Relaxed structures: In4AlP5

In In4AlP5, one In atom in 12 (site 4 of 4) was replaced by Ti or Ru. All runs used one cell of 30 atoms, in which the atoms and the lattice relaxed.

Ti substituting for In (site 4 of 4) in In4AlP5 (Cm), 1 in 12, spin-polarized, relaxed in PBE (VASP):
30
Lattice="-0.0005 7.1561 -0.0004 6.1965 3.5776 -0.0008 -2.0639 -1.1916 -16.9038" pbc="T T T"
P 2.066 1.192 -16.119
P 0 4.772 -16.119
P 4.132 4.771 -16.036
Ti 4.133 4.772 -13.589
In 2.069 1.195 -13.543
In 0.004 4.772 -13.543
P -0.105 0.064 -12.708
P 2.177 3.642 -12.704
P 4.134 7.033 -12.709
In -0.01 0.005 -10.13
In 2.071 3.581 -10.128
In 4.13 7.145 -10.131
P 0.005 2.388 -9.221
P 2.056 5.967 -9.226
P 4.129 9.531 -9.226
In 0.003 2.387 -6.653
In 2.063 5.965 -6.658
In 4.131 9.538 -6.658
P 4.13 4.77 -5.757
P 0 4.773 -5.749
P 2.067 8.348 -5.749
Al 0.001 4.773 -3.376
Al 4.131 4.771 -3.382
Al 2.067 8.349 -3.377
P 0.001 0.006 -2.696
P 2.063 3.577 -2.696
P 4.136 7.154 -2.696
In -0.001 0.009 -0.105
In 2.057 3.573 -0.106
In 4.138 7.15 -0.106

Ru substituting for In (site 4 of 4) in In4AlP5 (Cm), 1 in 12, spin-polarized, relaxed in PBE (VASP):
30
Lattice="0.0019 7.1465 0.0037 6.1919 3.5749 0.0073 -2.0791 -1.2004 -16.7612" pbc="T T T"
P -0.028 4.752 -15.969
P 2.04 8.319 -15.966
P 4.097 4.747 -15.707
In -0.007 4.764 -13.415
Ru 4.125 4.764 -13.425
In 2.062 8.331 -13.412
P -0.208 0.118 -12.677
P 2.262 3.688 -12.689
P 4.127 6.909 -12.669
In -0.026 0.018 -10.088
In 2.094 3.591 -10.095
In 4.132 7.116 -10.081
P 0.023 2.395 -9.176
P 2.047 5.966 -9.179
P 4.13 9.509 -9.175
In 0.004 2.384 -6.603
In 2.055 5.956 -6.61
In 4.125 9.52 -6.606
P -0.004 4.767 -5.696
P 4.121 4.761 -5.711
P 2.065 8.332 -5.693
Al -0.005 4.763 -3.323
Al 4.119 4.76 -3.331
Al 2.061 8.334 -3.319
P -0.009 0.012 -2.649
P 2.045 3.562 -2.64
P 4.135 7.134 -2.642
In 2.021 3.549 -0.037
In 6.176 3.605 -0.045
In 4.148 7.119 -0.045
